Relaxed structures: PbSnS2

Films of PbSnS2 with (010) faces were cut to different thicknesses. Each has the bulk's composition, and bare surfaces. Indices refer to the conventional cell of the ordered crystal (Amm2). The in-plane lattice was held at the bulk's, and all atoms relaxed.

PbSnS2 (Amm2), relaxed in r2SCAN (VASP):
{"group": "Amm2", "cell": {"a": 4.168, "b": 4.13, "c": 11.853}, "sites": [["Pb", "2a", 0, 0, 0.1231], ["S", "2a", 0, 0, 0.3538], ["S", "2b", 0.5, 0, 0.6549], ["Sn", "2b", 0.5, 0, 0.8683]]}

PbSnS2 (Amm2), relaxed in PBEsol (VASP):
{"group": "Amm2", "cell": {"a": 4.125, "b": 4.073, "c": 11.448}, "sites": [["Pb", "2a", 0, 0, 0.1189], ["S", "2a", 0, 0, 0.3596], ["S", "2b", 0.5, 0, 0.65], ["Sn", "2b", 0.5, 0, 0.8714]]}

The (010) surface of PbSnS2 (Amm2), 4.1 Å film, relaxed in r2SCAN (VASP):
8
Lattice="11.8577 0 0 0 4.1679 0 0 0 15.0578" pbc="T T F"
Sn 4.13 2.084 5.807
S 1.644 2.084 6.372
Pb 7.381 0 6.963
S 4.631 0 7.386
S 10.56 0 7.671
Pb 1.452 0 8.095
S 7.573 2.084 8.686
Sn 10.059 2.084 9.251

The (010) surface of PbSnS2 (Amm2), 4.1 Å film, relaxed in PBEsol (VASP):
8
Lattice="11.4473 0 0 0 4.125 0 0 0 15.0578" pbc="T T F"
Sn 3.916 2.062 5.57
S 1.486 2.062 6.362
Pb 7.274 0 6.961
S 4.496 0 7.124
S 10.219 0 7.933
Pb 1.55 0 8.097
S 7.209 2.062 8.696
Sn 9.639 2.062 9.488

The (010) surface of PbSnS2 (Amm2), 6.2 Å film, relaxed in r2SCAN (VASP):
12
Lattice="11.8577 0 0 0 4.1679 0 0 0 17.1156" pbc="T T F"
Pb 7.592 0 6.577
S 1.86 2.084 6.577
S 10.077 0 6.671
Sn 4.219 2.084 6.68
Pb 1.373 0 8.558
S 4.368 0 8.558
S 7.604 2.084 8.558
Sn 10.303 2.084 8.558
S 10.077 0 10.445
Sn 4.219 2.084 10.435
Pb 7.592 0 10.538
S 1.86 2.084 10.538

The (010) surface of PbSnS2 (Amm2), 6.2 Å film, relaxed in PBEsol (VASP):
12
Lattice="11.4473 0 0 0 4.125 0 0 0 17.1156" pbc="T T F"
Pb 7.26 0 6.601
S 1.778 2.062 6.594
S 9.755 0 6.691
Sn 4.144 2.062 6.708
Pb 1.311 0 8.558
S 4.275 0 8.558
S 7.266 2.062 8.558
Sn 9.957 2.062 8.558
S 9.755 0 10.425
Sn 4.144 2.062 10.407
Pb 7.26 0 10.514
S 1.778 2.062 10.522

The (010) surface of PbSnS2 (Amm2), 8.2 Å film, relaxed in r2SCAN (VASP):
16
Lattice="11.8577 0 0 0 4.1679 0 0 0 19.1734" pbc="T T F"
S 1.886 2.084 6.279
S 10.053 0 6.492
Sn 4.336 2.084 6.71
Pb 7.38 0 6.845
Pb 1.42 0 8.036
Sn 10.336 2.084 8.125
S 4.251 0 8.368
S 7.769 2.084 8.601
S 1.84 2.084 10.573
S 10.18 0 10.805
Sn 4.407 2.084 11.048
Pb 7.349 0 11.138
Pb 1.451 0 12.328
Sn 10.265 2.084 12.463
S 4.124 0 12.681
S 7.815 2.084 12.894

The (010) surface of PbSnS2 (Amm2), 8.2 Å film, relaxed in PBEsol (VASP):
16
Lattice="11.4473 0 0 0 4.125 0 0 0 19.1734" pbc="T T F"
S 1.835 2.062 6.278
S 9.756 0 6.574
Sn 4.252 2.062 6.828
Pb 7.08 0 6.933
Pb 1.299 0 8.025
Sn 9.986 2.062 8.239
S 4.157 0 8.49
S 7.423 2.062 8.708
S 1.7 2.062 10.466
S 9.881 0 10.683
Sn 4.263 2.062 10.934
Pb 7.022 0 11.148
Pb 1.356 0 12.24
Sn 9.976 2.062 12.346
S 4.032 0 12.6
S 7.559 2.062 12.896

The (010) surface of PbSnS2 (Amm2), 10.3 Å film, relaxed in r2SCAN (VASP):
20
Lattice="11.8577 0 0 0 4.1679 0 0 0 21.2312" pbc="T T F"
S 1.866 2.084 6.515
Pb 7.622 0 6.571
S 10.184 0 6.701
Sn 4.284 2.084 6.729
Pb 1.38 0 8.351
S 7.645 2.084 8.428
S 4.308 0 8.481
Sn 10.307 2.084 8.492
Pb 7.342 0 10.616
S 9.925 0 10.616
S 1.851 2.084 10.616
Sn 4.268 2.084 10.616
Sn 10.307 2.084 12.74
S 4.308 0 12.75
S 7.645 2.084 12.803
Pb 1.38 0 12.88
S 10.184 0 14.531
Sn 4.284 2.084 14.502
Pb 7.622 0 14.66
S 1.866 2.084 14.716

The (010) surface of PbSnS2 (Amm2), 10.3 Å film, relaxed in PBEsol (VASP):
20
Lattice="11.4473 0 0 0 4.125 0 0 0 21.2312" pbc="T T F"
Pb 7.291 0 6.627
S 1.8 2.062 6.55
S 9.86 0 6.742
Sn 4.216 2.062 6.803
Pb 1.3 0 8.383
S 4.224 0 8.548
S 7.307 2.062 8.476
Sn 9.966 2.062 8.536
Pb 7.046 0 10.616
S 9.65 0 10.616
S 1.71 2.062 10.616
Sn 4.14 2.062 10.616
S 4.224 0 12.683
Sn 9.966 2.062 12.696
Pb 1.3 0 12.848
S 7.307 2.062 12.756
Sn 4.216 2.062 14.428
S 9.86 0 14.489
Pb 7.291 0 14.604
S 1.8 2.062 14.681
